Relaxed structures: Sr2In3Sn

In Sr2In3Sn, every Sr atom was replaced by Ca, Ba or La. Each began in the structure of Sr2In3Sn, and the atoms and the lattice relaxed within its symmetry.

Sr2In3Sn (Cm), relaxed in PBEsol (our DFT code):
{"group": "Cm", "cell": {"a": 11.905, "b": 4.886, "c": 7.815, "beta": 129.69}, "sites": [["In", "2a", 0.0983, 0.5, 0.7764], ["In", "2a", 0.1092, 0.5, 0.4051], ["In", "2a", 0.2829, 0, 0.5992], ["Sn", "2a", 0.2856, 0, 0.9897], ["Sr", "2a", 0.0003, 0, 0.9996], ["Sr", "2a", 0.3875, 0.5, 0.3831]]}

Sr2In3Sn (Cm), relaxed in BEEF-vdW (VASP):
{"group": "Cm", "cell": {"a": 12.261, "b": 5.012, "c": 8.02, "beta": 128.96}, "sites": [["In", "2a", 0.0999, 0.5, 0.7724], ["In", "2a", 0.1086, 0.5, 0.3947], ["In", "2a", 0.282, 0, 0.6041], ["Sn", "2a", 0.2857, 0, 0.9982], ["Sr", "2a", 0.3883, 0.5, 0.3846], ["Sr", "2a", 0.4995, 0.5, 0.9992]]}

Sr2In3Sn (Cm), relaxed in r2SCAN+SOC (our DFT code):
{"group": "Cm", "cell": {"a": 12.055, "b": 4.897, "c": 7.949, "beta": 129.41}, "sites": [["In", "2a", 0.0976, 0.5, 0.7705], ["In", "2a", 0.11, 0.5, 0.405], ["In", "2a", 0.2833, 0, 0.6046], ["Sn", "2a", 0.2853, 0, 0.9902], ["Sr", "2a", 0.0023, 0, 0.0021], ["Sr", "2a", 0.3855, 0.5, 0.3808]]}

Sr2In3Sn (Cm), relaxed in HSE06 (our DFT code):
{"group": "Cm", "cell": {"a": 12.04, "b": 4.935, "c": 7.939, "beta": 129.37}, "sites": [["In", "2a", 0.0985, 0.5, 0.7728], ["In", "2a", 0.1089, 0.5, 0.405], ["In", "2a", 0.2827, 0, 0.6035], ["Sn", "2a", 0.2859, 0, 0.9894], ["Sr", "2a", 0.0019, 0, 0.0018], ["Sr", "2a", 0.386, 0.5, 0.3807]]}

Ca2In3Sn (Cm), relaxed in PBEsol (our DFT code):
{"group": "Cm", "cell": {"a": 11.56, "b": 4.758, "c": 7.444, "beta": 128.31}, "sites": [["Ca", "2a", 0.3895, 0.5, 0.3858], ["Ca", "2a", 0.4981, 0.5, 0.9975], ["In", "2a", 0.0973, 0.5, 0.7782], ["In", "2a", 0.1084, 0.5, 0.3894], ["In", "2a", 0.2839, 0, 0.5971], ["Sn", "2a", 0.2867, 0, 0.0052]]}

Ca2In3Sn (Cm), relaxed in r2SCAN+SOC (our DFT code):
{"group": "Cm", "cell": {"a": 11.697, "b": 4.74, "c": 7.612, "beta": 128.19}, "sites": [["Ca", "2a", 0.0033, 0, 0.003], ["Ca", "2a", 0.3841, 0.5, 0.3801], ["In", "2a", 0.0957, 0.5, 0.7703], ["In", "2a", 0.1076, 0.5, 0.3903], ["In", "2a", 0.2853, 0, 0.6051], ["Sn", "2a", 0.288, 0, 0.0045]]}

Ca2In3Sn (Cm), relaxed in HSE06 (our DFT code):
{"group": "Cm", "cell": {"a": 11.681, "b": 4.799, "c": 7.606, "beta": 128.16}, "sites": [["Ca", "2a", 0.0018, 0, 0.0019], ["Ca", "2a", 0.3857, 0.5, 0.381], ["In", "2a", 0.0974, 0.5, 0.7729], ["In", "2a", 0.1073, 0.5, 0.3906], ["In", "2a", 0.2839, 0, 0.6033], ["Sn", "2a", 0.2878, 0, 0.0035]]}

Ba2In3Sn (Cm), relaxed in PBEsol (our DFT code):
{"group": "Cm", "cell": {"a": 12.198, "b": 4.994, "c": 8.157, "beta": 130.46}, "sites": [["Ba", "2a", 0.0039, 0, 0.0056], ["Ba", "2a", 0.3847, 0.5, 0.3779], ["In", "2a", 0.0984, 0.5, 0.7731], ["In", "2a", 0.1129, 0.5, 0.4213], ["In", "2a", 0.2833, 0, 0.6031], ["Sn", "2a", 0.2806, 0, 0.9721]]}

Ba2In3Sn (Cm), relaxed in r2SCAN+SOC (our DFT code):
{"group": "Cm", "cell": {"a": 12.348, "b": 4.944, "c": 8.292, "beta": 127.89}, "sites": [["Ba", "2a", 0.0011, 0, 0.0137], ["Ba", "2a", 0.3887, 0.5, 0.3737], ["In", "2a", 0.0902, 0.5, 0.7628], ["In", "2a", 0.1294, 0.5, 0.4403], ["In", "2a", 0.2921, 0, 0.6129], ["Sn", "2a", 0.2624, 0, 0.9498]]}

Ba2In3Sn (Cm), relaxed in HSE06 (our DFT code):
{"group": "Cm", "cell": {"a": 12.327, "b": 5.015, "c": 8.302, "beta": 129.3}, "sites": [["Ba", "2a", 0.0029, 0, 0.0103], ["Ba", "2a", 0.3863, 0.5, 0.3752], ["In", "2a", 0.0946, 0.5, 0.7658], ["In", "2a", 0.1205, 0.5, 0.4291], ["In", "2a", 0.2876, 0, 0.6103], ["Sn", "2a", 0.272, 0, 0.9625]]}

La2In3Sn (Cm), relaxed in PBEsol (our DFT code):
{"group": "Cm", "cell": {"a": 11.828, "b": 4.717, "c": 7.541, "beta": 128.64}, "sites": [["In", "2a", 0.0977, 0.5, 0.7912], ["In", "2a", 0.1086, 0.5, 0.4011], ["In", "2a", 0.2835, 0, 0.5846], ["La", "2a", 0.0014, 0, 0.0008], ["La", "2a", 0.3863, 0.5, 0.3806], ["Sn", "2a", 0.2864, 0, 0.9949]]}

La2In3Sn (Cm), relaxed in BEEF-vdW (VASP):
{"group": "Cm", "cell": {"a": 12.142, "b": 4.812, "c": 7.7, "beta": 128.29}, "sites": [["In", "2a", 0.0976, 0.5, 0.7903], ["In", "2a", 0.1069, 0.5, 0.3971], ["In", "2a", 0.2836, 0, 0.586], ["La", "2a", 0.0033, 0, 0.0025], ["La", "2a", 0.3849, 0.5, 0.38], ["Sn", "2a", 0.2877, 0, 0.9974]]}

La2In3Sn (Cm), relaxed in r2SCAN+SOC (our DFT code):
{"group": "Cm", "cell": {"a": 12.025, "b": 4.739, "c": 7.69, "beta": 128.69}, "sites": [["In", "2a", 0.0969, 0.5, 0.788], ["In", "2a", 0.1086, 0.5, 0.4027], ["In", "2a", 0.2839, 0, 0.5874], ["La", "2a", 0.0048, 0, 0.0045], ["La", "2a", 0.3831, 0.5, 0.3772], ["Sn", "2a", 0.2866, 0, 0.9933]]}

La2In3Sn (Cm), relaxed in HSE06 (our DFT code):
{"group": "Cm", "cell": {"a": 11.969, "b": 4.743, "c": 7.676, "beta": 128.71}, "sites": [["In", "2a", 0.0975, 0.5, 0.7891], ["In", "2a", 0.1086, 0.5, 0.4015], ["In", "2a", 0.2836, 0, 0.5868], ["La", "2a", 0.0037, 0, 0.0032], ["La", "2a", 0.3839, 0.5, 0.378], ["Sn", "2a", 0.2866, 0, 0.9946]]}

Ba2In3Sn (Cm), held on the lattice of Sr2In3Sn, relaxed in r2SCAN (our DFT code):
{"group": "Cm", "cell": {"a": 12.06, "b": 4.901, "c": 7.955, "beta": 129.44}, "sites": [["Ba", "2a", 0.0044, 0, 0.0097], ["Ba", "2a", 0.3847, 0.5, 0.375], ["In", "2a", 0.096, 0.5, 0.7719], ["In", "2a", 0.1168, 0.5, 0.4241], ["In", "2a", 0.2858, 0, 0.6041], ["Sn", "2a", 0.2763, 0, 0.9683]]}

Ba2In3Sn (Cm), held on the lattice of Sr2In3Sn, relaxed in PBEsol (our DFT code):
{"group": "Cm", "cell": {"a": 11.904, "b": 4.887, "c": 7.815, "beta": 129.69}, "sites": [["Ba", "2a", 0.0028, 0, 0.0048], ["Ba", "2a", 0.3858, 0.5, 0.3786], ["In", "2a", 0.0987, 0.5, 0.7785], ["In", "2a", 0.1125, 0.5, 0.4186], ["In", "2a", 0.2832, 0, 0.5981], ["Sn", "2a", 0.281, 0, 0.9745]]}

Ba2In3Sn (Cm), held on the lattice of Sr2In3Sn, relaxed in r2SCAN+SOC (our DFT code):
{"group": "Cm", "cell": {"a": 12.055, "b": 4.897, "c": 7.949, "beta": 129.41}, "sites": [["Ba", "2a", 0.0044, 0, 0.0101], ["Ba", "2a", 0.3848, 0.5, 0.3746], ["In", "2a", 0.0957, 0.5, 0.7718], ["In", "2a", 0.1173, 0.5, 0.4249], ["In", "2a", 0.286, 0, 0.6043], ["Sn", "2a", 0.2757, 0, 0.9675]]}

Ba2In3Sn (Cm), held on the lattice of Sr2In3Sn, relaxed in HSE06 (our DFT code):
{"group": "Cm", "cell": {"a": 12.041, "b": 4.934, "c": 7.939, "beta": 129.38}, "sites": [["Ba", "2a", 0.0032, 0, 0.0085], ["Ba", "2a", 0.3857, 0.5, 0.3758], ["In", "2a", 0.0967, 0.5, 0.7731], ["In", "2a", 0.1159, 0.5, 0.4224], ["In", "2a", 0.2853, 0, 0.6036], ["Sn", "2a", 0.2771, 0, 0.9698]]}
